Trigonal Sn2ZrTe3S2Se from first principles

This crystal was built from Sn2PtS5Se (P3m1; itself made from SnS2 by substitution) by replacing 60% of the S by Te in an ordered pattern, then replacing Pt by Zr.

GPAW relaxed the cell in PBE+D3(BJ), with GPAW's PBE PAW data sets, plane waves to 550 eV, Gaussian smearing of 0.1 eV, D3(BJ) dispersion. That geometry also served for r2SCAN+rVV10 (VASP).

Computing times, on virtual CPUs of a shared server
Method | k-points | One run
PBE+D3(BJ) (GPAW) | 10×10×2 | 3.2 min on 2 CPUs
r2SCAN+rVV10 (VASP) | 10×10×2 | not given
HSE06 (VASP) | 5×5×1 | not given
One run is the wall time to compute the 9-atom cell from scratch, at fixed geometry with those k-points, plus any analysis of its bands, orbitals and charges, which differs between methods.

The density of states is a broadened average over interpolated bands, and can be 20% or more from the value at the Fermi level itself. The formation energy's elemental references include the S8 molecule.

Property | Method and value
Formation energy (eV/atom) | PBE+D3(BJ) gives −0.577
Volume per atom (Å³) | PBE+D3(BJ) gives 26.58
Density of states at E_F (states/eV per atom) | PBE+D3(BJ) gives 0.27, r2SCAN+rVV10 gives 0.21

It has no band gap in PBE+D3(BJ).

data_Sn2ZrTe3S2Se
_symmetry_space_group_name_H-M 'P3m1'
_symmetry_Int_Tables_number 156
_cell_length_a 3.85
_cell_length_b 3.85
_cell_length_c 18.631
_cell_angle_alpha 90
_cell_angle_beta 90
_cell_angle_gamma 120
loop_
_atom_site_label
_atom_site_fract_x
_atom_site_fract_y
_atom_site_fract_z
Te1 0.3333 0.6667 0.0964
S1 0.6667 0.3333 0.2588
Te2 0.3333 0.6667 0.4288
S2 0.6667 0.3333 0.5762
Te3 0.3333 0.6667 0.7539
Se1 0.6667 0.3333 0.9096
Sn1 0 0 0.9957
Sn2 0 0 0.6535
Zr1 0 0 0.3271